Tetragonal Ca2ScMnBi4 from first principles

This crystal was modelled from Ca2HfMnBi4 (P-4m2; itself made from CaMnBi2 by substitution) by replacing Hf by Sc.

How was it computed?
PBEsol: plane-wave DFT (VASP), gave the structure
PET-OMat-S: machine-learned potential, relaxed for itself
r2SCAN: meta-GGA DFT (VASP), at the PBEsol geometry

Computing times, on virtual CPUs of a shared server
Method | k-points | One run
PBEsol (VASP) | 9×9×4 | 2.7 min on 12 CPUs
r2SCAN (VASP) | 9×9×4 | 11 min on 12 CPUs
PET-OMat-S | n/a | under 1 s on 1 CPU
One run is the wall time to compute the 8-atom cell from scratch, at fixed geometry with those k-points, plus any analysis of its bands, orbitals and charges, which differs between methods.

The density of states is a broadened average over interpolated bands, and can be 20% or more from the value at the Fermi level itself. The formation energy's elemental references include antiferromagnetic fcc Mn. The spins were started parallel, and another order may lie lower.

Where are the atoms?
The crystal is tetragonal (P-4m2). Its primitive cell in fractional coordinates:
a, b, c = 4.478, 4.478, 11.018 Å; α, β, γ = 90°, 90°, 90°
Ca 0 0.5 0.7317
Ca 0.5 0 0.2683
Mn 0 0 0
Sc 0.5 0.5 0
Bi 0 0 0.5
Bi 0.5 0.5 0.5
Bi 0 0.5 0.1661
Bi 0.5 0 0.8339

What does the calculation predict?
Method | Formation energy (eV/atom) | Spin moment per atom (μB) | Volume per atom (Å³) | Density of states at E_F (states/eV per atom)
PBEsol | −0.458 | 0.48 | 27.62 | 0.63
PET-OMat-S | −0.418 | n/a | 29.14 | n/a
r2SCAN | n/a | 0.49 | n/a | 0.46

It has no band gap in PBEsol, and the states at the Fermi level are mainly Mn d, Bi p and Sc d.

What is known of its stability?
At 0 K, PET-OMat-S finds it unstable, with imaginary vibration at the zone centre (down to 26i cm⁻¹).